Relaxed structures: PdNiGeSi

In PdNiGeSi, one Ni atom in 8 was replaced by Cu or Pt. All runs used one cell of 32 atoms, in which the atoms and the lattice relaxed.

Cu substituting for Ni in PdNiGeSi (P21), 1 in 8, relaxed in r2SCAN:
32
Lattice="5.5804 4.3726 4.457 -5.6131 4.4062 -4.4502 -5.8358 4.4136 4.7037" pbc="T T T"
Ge -6.353 6.033 -2.627
Ni -2.68 2.764 -1.534
Cu -2.609 7.151 -1.51
Ni -8.397 7.167 -1.38
Si -2.698 4.926 -0.64
Pd -4.873 6.044 -0.287
Pd -0.857 3.812 0.398
Pd -0.893 8.21 0.386
Pd -6.565 8.198 0.473
Si -3.092 2.799 0.81
Si -3.136 7.204 0.844
Si -8.801 7.214 0.925
Ni -3.127 4.95 1.658
Ni -3.099 9.355 1.664
Ge -0.805 6.026 1.794
Ni -8.684 9.4 1.786
Ge -6.475 6.033 1.937
Ge -6.362 10.361 1.863
Ge 0.569 3.865 2.728
Ge 0.585 8.217 2.744
Ge -5.114 8.201 2.939
Ni -2.784 7.152 3.069
Si 2.945 5.041 3.813
Si -2.775 4.992 3.911
Si -2.788 9.394 3.933
Pd 0.695 6.026 4.163
Pd -5.007 6.016 4.336
Pd -5.029 10.419 4.328
Pd -0.97 8.225 4.976
Si -3.176 7.184 5.343
Ni -3.224 9.316 6.257
Ge 0.456 8.195 7.366

Cu substituting for Ni in PdNiGeSi (P21), 1 in 8, relaxed in PBEsol:
32
Lattice="5.4545 4.397 4.4383 -5.4869 4.4295 -4.4297 -5.7087 4.4389 4.6891" pbc="T T T"
Ge -6.195 6.034 -2.632
Ni -2.607 2.814 -1.52
Cu -2.532 7.223 -1.503
Ni -8.187 7.238 -1.369
Si -2.571 4.989 -0.65
Pd -4.781 6.041 -0.302
Pd -0.822 3.792 0.415
Pd -0.867 8.217 0.411
Pd -6.4 8.217 0.52
Si -3.096 2.85 0.816
Si -8.665 7.286 0.933
Si -3.135 7.277 0.856
Ni -3.066 5.012 1.647
Ni -3.062 9.439 1.656
Ge -0.756 6.022 1.767
Ni -8.547 9.477 1.774
Ge -6.305 6.034 1.918
Ge -6.223 10.404 1.866
Ge 0.541 3.843 2.745
Ge 0.543 8.232 2.754
Ge -5.023 8.22 2.943
Ni -2.69 7.223 3.064
Si 2.946 5.108 3.79
Si -2.638 5.053 3.887
Si -2.661 9.478 3.909
Pd 0.66 6.02 4.121
Pd -4.914 6.009 4.296
Pd -4.934 10.441 4.294
Pd -0.928 8.234 4.981
Si -3.177 7.26 5.331
Ni -3.169 9.404 6.23
Ge 0.433 8.212 7.356

Pt substituting for Ni in PdNiGeSi (P21), 1 in 8, relaxed in r2SCAN:
32
Lattice="5.554 4.4187 4.4482 -5.5413 4.4068 -4.4522 -5.8196 4.4025 4.7652" pbc="T T T"
Ge -6.275 6.029 -2.632
Ni -2.65 2.762 -1.499
Pt -2.594 7.155 -1.536
Ni -8.315 7.175 -1.352
Si -2.665 4.926 -0.649
Pd -4.869 6.02 -0.184
Pd -0.811 3.829 0.404
Pd -0.807 8.257 0.433
Pd -6.513 8.239 0.571
Si -3.047 2.805 0.834
Si -3.08 7.22 0.881
Si -8.723 7.199 0.973
Ni -2.992 4.975 1.672
Ni -3.018 9.387 1.662
Ge -0.703 6.043 1.782
Ni -8.764 9.308 1.793
Ge -6.351 10.454 1.931
Ge -6.38 6.012 1.966
Ge 0.472 3.829 2.842
Ge 0.593 8.239 2.787
Ge -5.109 8.241 2.968
Ni -2.773 7.174 3.102
Si 2.934 5.06 3.792
Si -2.757 9.426 3.925
Si -2.77 5.011 3.952
Pd 0.711 6.04 4.208
Pd -5.008 6.025 4.36
Pd -4.972 10.453 4.355
Pd -0.949 8.234 4.957
Si -3.216 7.245 5.346
Ni -3.087 9.442 6.229
Ge 0.496 8.247 7.401

Pt substituting for Ni in PdNiGeSi (P21), 1 in 8, relaxed in PBEsol:
32
Lattice="5.4479 4.4414 4.4425 -5.4364 4.4261 -4.442 -5.6834 4.4265 4.7264" pbc="T T T"
Ge -6.127 6.037 -2.635
Ni -2.567 2.796 -1.498
Pt -2.495 7.21 -1.527
Ni -8.11 7.231 -1.359
Si -2.554 4.975 -0.66
Pd -4.794 6.023 -0.232
Pd -0.771 3.822 0.423
Pd -0.76 8.268 0.467
Pd -6.351 8.245 0.563
Si -3.039 2.846 0.833
Si -3.092 7.287 0.873
Si -8.605 7.263 0.955
Ni -2.957 5.023 1.651
Ni -2.973 9.458 1.651
Ge -0.681 6.055 1.77
Ni -8.575 9.386 1.759
Ge -6.249 6.024 1.934
Ge -6.189 10.459 1.89
Ge 0.485 3.844 2.814
Ge 0.576 8.258 2.801
Ge -5.005 8.257 2.944
Ni -2.681 7.236 3.083
Si 2.963 5.111 3.785
Si -2.641 5.065 3.915
Si -2.623 9.5 3.904
Pd 0.698 6.043 4.164
Pd -4.914 6.027 4.301
Pd -4.874 10.477 4.293
Pd -0.904 8.245 4.981
Si -3.214 7.315 5.323
Ni -3.083 9.502 6.206
Ge 0.484 8.268 7.373
